Relaxed structures: Ga2AlAs3

In Ga2AlAs3, one Al atom in 5 was replaced by Mg or Ge. All runs used one cell of 30 atoms, in which the atoms and the lattice relaxed.

Mg substituting for Al in Ga2AlAs3 (I-4m2), 1 in 5, relaxed in PBE (GPAW):
{"group": "I-4", "cell": {"a": 9.161, "c": 17.22}, "sites": [["Al", "8g", 0.0955, 0.8006, 0.2484], ["As", "2a", 0, 0, 0], ["As", "4e", 0, 0, 0.3329], ["As", "8g", 0.0974, 0.3008, 0.5015], ["As", "8g", 0.1036, 0.2913, 0.8348], ["As", "8g", 0.1044, 0.3023, 0.1676], ["Ga", "4f", 0, 0.5, 0.0834], ["Ga", "8g", 0.0994, 0.8007, 0.9164], ["Ga", "8g", 0.1046, 0.8004, 0.5836], ["Mg", "2d", 0, 0.5, 0.75]]}

Ge substituting for Al in Ga2AlAs3 (I-4m2), 1 in 5, relaxed in PBE (GPAW):
{"group": "I-4", "cell": {"a": 9.139, "c": 17.358}, "sites": [["Al", "8g", 0.0991, 0.7995, 0.2508], ["As", "2a", 0, 0, 0], ["As", "4e", 0, 0, 0.3323], ["As", "8g", 0.0995, 0.3, 0.1678], ["As", "8g", 0.1002, 0.3003, 0.4995], ["As", "8g", 0.101, 0.2973, 0.8339], ["Ga", "4f", 0, 0.5, 0.0839], ["Ga", "8g", 0.0983, 0.8012, 0.5829], ["Ga", "8g", 0.1024, 0.8006, 0.917], ["Ge", "2d", 0, 0.5, 0.75]]}
